Crystal record: Mn3Fe6CoNi5 (Cm)

Mn3Fe6CoNi5 was modelled from MnFe2Co2 (R-3m; itself made from Fe by substitution) by replacing 83.3% of the Co by Ni in an ordered pattern.

How was it computed?
PBEsol: plane-wave DFT, gave the structure
PET-OMat-S: machine-learned potential, relaxed for itself
r2SCAN: meta-GGA DFT, relaxed for itself

Computing times, on virtual CPUs of a shared AMD EPYC server
Method | k-points | One run
PBEsol | 9×9×3 | 5 min on 2 CPUs
r2SCAN | 9×9×3 | 3.1 min on 2 CPUs
PET-OMat-S | n/a | 1.1 s on 1 CPU
PBEsol+DMFT (w2dynamics) | 10×10×4 | not given
One run is the wall time to compute the 15-atom cell from scratch, at fixed geometry with those k-points, plus any analysis of its bands, orbitals and charges, which differs between methods. DMFT's k-points and times are for primitive cells, which can have fewer atoms, and one run covers its bands and all the iterations of its loop.

The formation energy's elemental references include antiferromagnetic fcc Mn. The density of states is a broadened average over interpolated bands, and can be 20% or more from the value at the Fermi level itself. The spins were started parallel, and another order may lie lower.

Where are the atoms?
The crystal is monoclinic, Cm (No. 8), with a = 4.223 Å, b = 7.313 Å, c = 10.118 Å, β = 98.0°. Its sites are Mn 2a (0.001, 0, 0.0006), 4b (0.500, 0.166, 0.0003); Fe 4b (0.399, 0.333, 0.1972), 2a (0.399, 0, 0.1968), 2a (0.600, 0, 0.8019), 4b (0.101, 0.166, 0.8019); Ni 4b (0.299, 0.166, 0.3989), 2a (0.800, 0, 0.3989), 4b (0.200, 0.333, 0.6010); Co 2a (0.201, 0, 0.6033).

What does the calculation predict?
Property | Method and value
Formation energy (eV/atom) | PET-OMat-S gives 0.029
Spin moment per atom (μB) | r2SCAN gives 2.16
Volume per atom (Å³) | PET-OMat-S gives 10.83
Bulk modulus (GPa) | PET-OMat-S gives 98
Density of states within 0.4 eV of E_F (states/eV per atom) | r2SCAN gives 0.77

The force field MEAM disagrees on the bulk modulus, giving 172 GPa. The hybrid HSE06 in a DFT program has no result, as its electronic state failed the program's own checks. Dynamical mean-field theory (PBEsol+DMFT in w2dynamics; U = 7.3 eV and J = 0.88 eV on Co d; U = 6.6 eV and J = 0.82 eV on Fe d; U = 6 eV and J = 0.76 eV on Mn d; U = 8.5 eV and J = 0.93 eV on Ni d) describes the paramagnet at 600 K. Such results depend on U and J. The paramagnet is a Fermi liquid. It has a mass enhancement of 2.1 and unscreened d moments of up to 0.9 μB.

What is known of its stability?
At 0 K, PET-OMat-S finds no imaginary vibration at the zone centre.